Crystal record: Ca3Mg2Ag (P4/mmm)

The starting structure is a calculated one from the Alexandria database (agm003437556).

The geometry is from r2SCAN (our DFT code, 500 eV cutoff) under symmetry constraints. Single-point runs followed with the hybrid HSE06 (our DFT code). Values from PBEsol (our DFT code) and the machine-learned potential PET-OMat-S follow a separate relaxation.

Computing times, on virtual CPUs of a shared AMD EPYC server
Method | k-points | One run
r2SCAN (our DFT code) | 10×10×3 | 47 s on 1 CPU
r2SCAN (VASP) | 10×10×3 | not given
PBEsol (our DFT code) | 10×10×3 | 29 s on 1 CPU
MGGAC (VASP) | 10×10×3 | not given
r2SCAN+D3(BJ) (our DFT code) | 10×10×3 | 25 s on 1 CPU
HSE06 (our DFT code) | 10×10×3 | 55 s on 6 CPUs
PET-OMat-S | n/a | under 1 s on 1 CPU
One run is the wall time to compute the 6-atom cell from scratch, at fixed geometry with those k-points, plus any analysis of its bands, orbitals and charges, which differs between methods.

HSE06 tends to make a metal's bands too wide and its moments too large, so a GGA is often nearer to measurement. The density of states is a broadened average over interpolated bands, and can be 20% or more from the value at the Fermi level itself.

Formation energy (eV/atom): r2SCAN gives −0.136, PBEsol gives −0.147, PET-OMat-S gives −0.149
Volume per atom (Å³): r2SCAN gives 29.04, PBEsol gives 28.00, PET-OMat-S gives 29.30
Bulk modulus (GPa): PBEsol gives 30, PET-OMat-S gives 26
Density of states at E_F (states/eV per atom): r2SCAN gives 0.76, HSE06 gives 0.65, PBEsol gives 0.80
Highest phonon at Γ (cm⁻¹): PBEsol gives 208, PET-OMat-S gives 196

It has no band gap in r2SCAN. It has none in HSE06 either.

At 0 K, PBEsol finds no imaginary vibration at the zone centre, though PET-OMat-S finds it unstable, with imaginary vibration in a supercell of 24 atoms (down to 30i cm⁻¹).

Tetragonal, P4/mmm (No. 123), with a = 3.824 Å, c = 11.918 Å
Mg 2h (1/2, 1/2, 0.1728)
Ca 1a (0, 0, 0), 2g (0, 0, 0.3512)
Ag 1d (1/2, 1/2, 1/2)